Crystal record: SnGePb10 (P3m1)

This crystal was built from SnGeSi10 (P3m1; itself made from Si by substitution) by replacing Si by Pb.

The geometry is from r2SCAN (VASP, 520 eV cutoff) under symmetry constraints. Single-point runs followed with the hybrid HSE06 (VASP).

Computing times, on virtual CPUs of a shared Intel Xeon server
Method | k-points | One run
r2SCAN (VASP) | 7×7×1 | not given
MS2 (GPAW) | 7×7×1 | 2.6 min on 8 CPUs
MS0 (VASP) | 7×7×1 | not given
HSE06 (VASP) | 8×8×1 | not given
sX-LDA (VASP) | 4×4×1 | not given
One run is the wall time to compute the 12-atom cell from scratch, at fixed geometry with those k-points, plus any analysis of its bands, orbitals and charges, which differs between methods. HSE06 (VASP) takes its exact exchange from every second k-point along each axis.

A machine-learned potential finds that this structure, once disturbed, distorts and gains at least 188 meV per atom. r2SCAN: This metal's shear constants change too much with the k-mesh or smearing to give. HSE06 tends to make a metal's bands too wide and its moments too large, so a GGA is often nearer to measurement. The density of states is a broadened average over interpolated bands, and can be 20% or more from the value at the Fermi level itself.

data_SnGePb10
_symmetry_space_group_name_H-M 'P3m1'
_symmetry_Int_Tables_number 156
_cell_length_a 4.824
_cell_length_b 4.824
_cell_length_c 23.664
_cell_angle_alpha 90
_cell_angle_beta 90
_cell_angle_gamma 120
loop_
_atom_site_label
_atom_site_fract_x
_atom_site_fract_y
_atom_site_fract_z
Pb1 0 0 0.1141
Pb2 0.3333 0.6667 0.2865
Pb3 0 0 0.242
Pb4 0.6667 0.3333 0.4585
Pb5 0.3333 0.6667 0.4131
Pb6 0 0 0.6295
Pb7 0.6667 0.3333 0.585
Pb8 0 0 0.7567
Pb9 0.6667 0.3333 0.9662
Pb10 0.3333 0.6667 0.9199
Ge1 0.6667 0.3333 0.0819
Sn1 0.3333 0.6667 0.7966

Formation energy (eV/atom): r2SCAN gives 0.183
Volume per atom (Å³): r2SCAN gives 39.74
Bulk modulus (GPa): r2SCAN gives 32
Density of states within 0.4 eV of E_F (states/eV per atom): r2SCAN gives 0.26, HSE06 gives 0.21

It has no band gap in r2SCAN, and the states at the Fermi level are mainly Pb p. It has none in HSE06 either. The machine-learned potential SevenNet-0 has no result, as its cell changes shape by over a third as it relaxes.

At 0 K, PBEsol in the program VASP finds no imaginary vibration at the zone centre. In r2SCAN it is unstable against its elements.